Crystal record: SrCa3Sb4N4 (Cm)

SrCa3Sb4N4 was modelled from CaAsN (P21/m) by replacing As by Sb, then replacing 25% of the Ca by Sr in an ordered pattern.

Structure relaxed by r2SCAN in a DFT program. Relaxed separately: PBEsol, the machine-learned potential PET-OMAD-S and the hybrid HSE06.

Computing times, on virtual CPUs of a shared AMD EPYC server
Method | k-points | One run
r2SCAN | 6×6×6 | 3.3 min on 1 CPU
PBEsol | 6×6×6 | 2.3 min on 1 CPU
HSE06 | 6×6×6 | 1.8 min on 8 CPUs
PET-OMAD-S | n/a | under 1 s on 1 CPU
One run is the wall time to compute the 12-atom cell from scratch, at fixed geometry with those k-points, plus any analysis of its bands, orbitals and charges, which differs between methods.

HSE06 tends to make a metal's bands too wide and its moments too large, so a GGA is often nearer to measurement. The density of states is a broadened average over interpolated bands, and can be 20% or more from the value at the Fermi level itself.

The crystal is monoclinic (Cm). Its primitive cell in extended XYZ format, in Å:
12
Lattice="-5.069 4.3574 -0.2067 5.069 4.3574 0.2067 0.5138 -4.3574 -5.8421" pbc="T T T"
N -0.896 3.268 -3.644
N -1.075 -1.089 -3.634
N 1.475 5.396 -2.181
N 1.475 1.14 -2.181
Sr 1.515 -1.089 -3.338
Ca 1.526 3.268 -3.232
Ca -1.015 1.097 -2.582
Ca -1.015 5.439 -2.582
Sb -0.922 3.268 -5.667
Sb -1.069 -1.089 -5.662
Sb 1.541 5.416 -0.175
Sb -3.528 5.478 -0.382

Property | Method and value
Formation energy (eV/atom) | r2SCAN gives −0.659, PBEsol gives −0.589, PET-OMAD-S gives −0.622, HSE06 gives −0.510
Volume per atom (Å³) | r2SCAN gives 21.58, PBEsol gives 20.92, PET-OMAD-S gives 20.92, HSE06 gives 21.52
Bulk modulus (GPa) | PET-OMAD-S gives 53
Density of states within 0.4 eV of E_F (states/eV per atom) | r2SCAN gives 0.07, PBEsol gives 0.14

It has no band gap in r2SCAN.

At 0 K, r2SCAN finds no imaginary vibration at the zone centre. Its r2SCAN energy of mixing from CaSbN and SrSbN in the P21/m structure is +11 meV/atom.